Relaxed structures: SiO2

In SiO2, every Si atom was replaced by C, Ti, Ge or Sn. Each began in the structure of SiO2, and the atoms and the lattice relaxed within its symmetry.

SiO2 (P63/mmc), unstable to distortion according to a learned potential, relaxed in PBEsol (GPAW):
{"group": "P6_3/mmc", "cell": {"a": 5.286, "c": 8.626}, "sites": [["O", "2c", "1/3", "2/3", 0.25], ["O", "6g", 0, 0.5, 0], ["Si", "4f", "1/3", "2/3", 0.0624]]}

CO2 (P63/mmc), unstable to distortion according to a learned potential, relaxed in PBEsol (GPAW):
{"group": "P6_3/mmc", "cell": {"a": 4.465, "c": 7.28}, "sites": [["C", "4f", "1/3", "2/3", 0.0625], ["O", "2c", "1/3", "2/3", 0.25], ["O", "6g", 0, 0.5, 0]]}

SnO2 (P63/mmc), unstable to distortion according to a learned potential, relaxed in PBEsol (GPAW):
{"group": "P6_3/mmc", "cell": {"a": 6.239, "c": 10.187}, "sites": [["O", "2c", "1/3", "2/3", 0.25], ["O", "6g", 0, 0.5, 0], ["Sn", "4f", "1/3", "2/3", 0.0625]]}
